Relaxed structures: K2PbHfSe4

One point defect at a time was put into K2PbHfSe4: K vacancy (site 1 of 2); Hf vacancy; K-on-Pb antisite. The perfect cell has 32 atoms. Its lattice was held, and the atoms relaxed.

K2PbHfSe4 (P2/m), relaxed in r2SCAN:
{"group": "P2/m", "cell": {"a": 7.461, "b": 4.112, "c": 7.869, "beta": 106.71}, "sites": [["Hf", "1g", 0.5, 0, 0.5], ["K", "1a", 0, 0, 0], ["K", "1e", 0.5, 0.5, 0], ["Pb", "1f", 0, 0.5, 0.5], ["Se", "2m", 0.2726, 0, 0.7069], ["Se", "2n", 0.2939, 0.5, 0.3025]]}

K2PbHfSe4 (P2/m), relaxed in r2SCAN+rVV10:
{"group": "P2/m", "cell": {"a": 7.421, "b": 4.085, "c": 7.803, "beta": 106.66}, "sites": [["Hf", "1g", 0.5, 0, 0.5], ["K", "1a", 0, 0, 0], ["K", "1e", 0.5, 0.5, 0], ["Pb", "1f", 0, 0.5, 0.5], ["Se", "2m", 0.2721, 0, 0.7088], ["Se", "2n", 0.2929, 0.5, 0.3009]]}

A neutral K vacancy (site 1 of 2) in K2PbHfSe4 (P2/m), 32-atom cell, relaxed in r2SCAN:
{"group": "C2/m", "cell": {"a": 14.923, "b": 16.447, "c": 9.156, "beta": 124.6}, "sites": [["Hf", "2c", 0, 0, 0.5], ["Hf", "2d", 0, 0.5, 0.5], ["Hf", "4h", 0, 0.2477, 0.5], ["K", "2b", 0, 0.5, 0], ["K", "4g", 0, 0.2401, 0], ["K", "8j", 0.2455, 0.1227, 0.0008], ["Pb", "8j", 0.25, 0.1245, 0.4982], ["Se", "4i", 0.2145, 0.5, 0.699], ["Se", "4i", 0.2178, 0, 0.7055], ["Se", "8j", 0.0041, 0.3743, 0.3015], ["Se", "8j", 0.0066, 0.1252, 0.3075], ["Se", "8j", 0.2177, 0.2494, 0.7066]]}

A neutral K vacancy (site 1 of 2) in K2PbHfSe4 (P2/m), 32-atom cell, relaxed in PBEsol:
{"group": "C2/m", "cell": {"a": 14.784, "b": 16.257, "c": 9.079, "beta": 124.67}, "sites": [["Hf", "2c", 0, 0, 0.5], ["Hf", "2d", 0, 0.5, 0.5], ["Hf", "4h", 0, 0.2478, 0.5], ["K", "2b", 0, 0.5, 0], ["K", "4g", 0, 0.2398, 0], ["K", "8j", 0.2454, 0.1227, 0.0007], ["Pb", "8j", 0.2499, 0.3754, 0.5014], ["Se", "4i", 0.2154, 0.5, 0.6999], ["Se", "4i", 0.2185, 0, 0.7063], ["Se", "8j", 0.0042, 0.3743, 0.3014], ["Se", "8j", 0.0069, 0.125, 0.3071], ["Se", "8j", 0.2184, 0.2494, 0.7073]]}

A neutral K vacancy (site 1 of 2) in K2PbHfSe4 (P2/m), 32-atom cell, relaxed in r2SCAN+rVV10:
{"group": "C2/m", "cell": {"a": 14.843, "b": 16.341, "c": 9.097, "beta": 124.74}, "sites": [["Hf", "2c", 0, 0, 0.5], ["Hf", "2d", 0, 0.5, 0.5], ["Hf", "4h", 0, 0.2476, 0.5], ["K", "2b", 0, 0.5, 0], ["K", "4g", 0, 0.2407, 0], ["K", "8j", 0.2456, 0.1227, 0.0008], ["Pb", "8j", 0.2499, 0.1246, 0.4984], ["Se", "4i", 0.2158, 0.5, 0.701], ["Se", "4i", 0.2191, 0, 0.7076], ["Se", "8j", 0.0037, 0.3743, 0.2999], ["Se", "8j", 0.0064, 0.125, 0.3056], ["Se", "8j", 0.2189, 0.2493, 0.7085]]}

A neutral Hf vacancy in K2PbHfSe4 (P2/m), 32-atom cell, relaxed in r2SCAN:
{"group": "C2/m", "cell": {"a": 14.923, "b": 16.447, "c": 9.156, "beta": 124.6}, "sites": [["Hf", "2d", 0, 0.5, 0.5], ["Hf", "4h", 0, 0.2495, 0.5], ["K", "2a", 0, 0, 0], ["K", "2b", 0, 0.5, 0], ["K", "4g", 0, 0.2657, 0], ["K", "8j", 0.246, 0.1207, 0.9936], ["Pb", "8j", 0.2392, 0.1245, 0.4963], ["Se", "4i", 0.2234, 0.5, 0.7031], ["Se", "4i", 0.2421, 0, 0.7088], ["Se", "8j", 0.0048, 0.3792, 0.3065], ["Se", "8j", 0.0081, 0.1465, 0.2877], ["Se", "8j", 0.2192, 0.2507, 0.7062]]}

A neutral Hf vacancy in K2PbHfSe4 (P2/m), 32-atom cell, relaxed in PBEsol:
{"group": "C2/m", "cell": {"a": 14.784, "b": 16.257, "c": 9.079, "beta": 124.67}, "sites": [["Hf", "2d", 0, 0.5, 0.5], ["Hf", "4h", 0, 0.2492, 0.5], ["K", "2a", 0, 0, 0], ["K", "2b", 0, 0.5, 0], ["K", "4g", 0, 0.2643, 0], ["K", "8j", 0.2468, 0.1211, 0.9942], ["Pb", "8j", 0.2405, 0.1247, 0.4971], ["Se", "4i", 0.2229, 0.5, 0.7036], ["Se", "4i", 0.2407, 0, 0.7089], ["Se", "8j", 0.0056, 0.3788, 0.3063], ["Se", "8j", 0.0077, 0.1455, 0.2878], ["Se", "8j", 0.2196, 0.2512, 0.7062]]}

A neutral Hf vacancy in K2PbHfSe4 (P2/m), 32-atom cell, relaxed in r2SCAN+rVV10:
{"group": "C2/m", "cell": {"a": 14.843, "b": 16.341, "c": 9.097, "beta": 124.74}, "sites": [["Hf", "2d", 0, 0.5, 0.5], ["Hf", "4h", 0, 0.2487, 0.5], ["K", "2a", 0, 0, 0], ["K", "2b", 0, 0.5, 0], ["K", "4g", 0, 0.2653, 0], ["K", "8j", 0.2462, 0.1207, 0.9936], ["Pb", "8j", 0.2399, 0.1246, 0.4971], ["Se", "4i", 0.224, 0.5, 0.7043], ["Se", "4i", 0.241, 0, 0.7093], ["Se", "8j", 0.0049, 0.3789, 0.3052], ["Se", "8j", 0.0078, 0.1449, 0.2871], ["Se", "8j", 0.2204, 0.251, 0.7078]]}

A neutral K-on-Pb antisite in K2PbHfSe4 (P2/m), 32-atom cell, spin-polarized, relaxed in r2SCAN:
{"group": "C2/m", "cell": {"a": 14.923, "b": 16.447, "c": 9.156, "beta": 124.6}, "sites": [["Hf", "8j", 0.2472, 0.3755, 0.4981], ["K", "2a", 0, 0, 0], ["K", "2b", 0, 0.5, 0], ["K", "2d", 0, 0.5, 0.5], ["K", "4g", 0, 0.2442, 0], ["K", "8j", 0.2465, 0.3751, 0.9974], ["Pb", "2c", 0, 0, 0.5], ["Pb", "4h", 0, 0.2542, 0.5], ["Se", "4i", 0.2433, 0, 0.699], ["Se", "4i", 0.2485, 0, 0.3032], ["Se", "8j", 0.0309, 0.1248, 0.3], ["Se", "8j", 0.0357, 0.3717, 0.286], ["Se", "8j", 0.2446, 0.2533, 0.6972]]}

A neutral K-on-Pb antisite in K2PbHfSe4 (P2/m), 32-atom cell, spin-polarized, relaxed in PBEsol:
{"group": "C2/m", "cell": {"a": 14.784, "b": 16.257, "c": 9.079, "beta": 124.67}, "sites": [["Hf", "8j", 0.2475, 0.3754, 0.4984], ["K", "2a", 0, 0, 0], ["K", "2b", 0, 0.5, 0], ["K", "2d", 0, 0.5, 0.5], ["K", "4g", 0, 0.2442, 0], ["K", "8j", 0.2468, 0.3751, 0.9977], ["Pb", "2c", 0, 0, 0.5], ["Pb", "4h", 0, 0.2544, 0.5], ["Se", "4i", 0.2434, 0, 0.6989], ["Se", "4i", 0.2482, 0, 0.3022], ["Se", "8j", 0.0307, 0.1251, 0.2994], ["Se", "8j", 0.0346, 0.3715, 0.2851], ["Se", "8j", 0.2444, 0.2529, 0.6973]]}

A neutral K-on-Pb antisite in K2PbHfSe4 (P2/m), 32-atom cell, spin-polarized, relaxed in r2SCAN+rVV10:
{"group": "C2/m", "cell": {"a": 14.843, "b": 16.341, "c": 9.097, "beta": 124.74}, "sites": [["Hf", "8j", 0.2473, 0.3755, 0.4983], ["K", "2a", 0, 0, 0], ["K", "2b", 0, 0.5, 0], ["K", "2d", 0, 0.5, 0.5], ["K", "4g", 0, 0.2441, 0], ["K", "8j", 0.2467, 0.3752, 0.9974], ["Pb", "2c", 0, 0, 0.5], ["Pb", "4h", 0, 0.2543, 0.5], ["Se", "4i", 0.2436, 0, 0.7003], ["Se", "4i", 0.2485, 0, 0.3015], ["Se", "8j", 0.0299, 0.1248, 0.298], ["Se", "8j", 0.0343, 0.3718, 0.2845], ["Se", "8j", 0.2449, 0.2529, 0.6988]]}
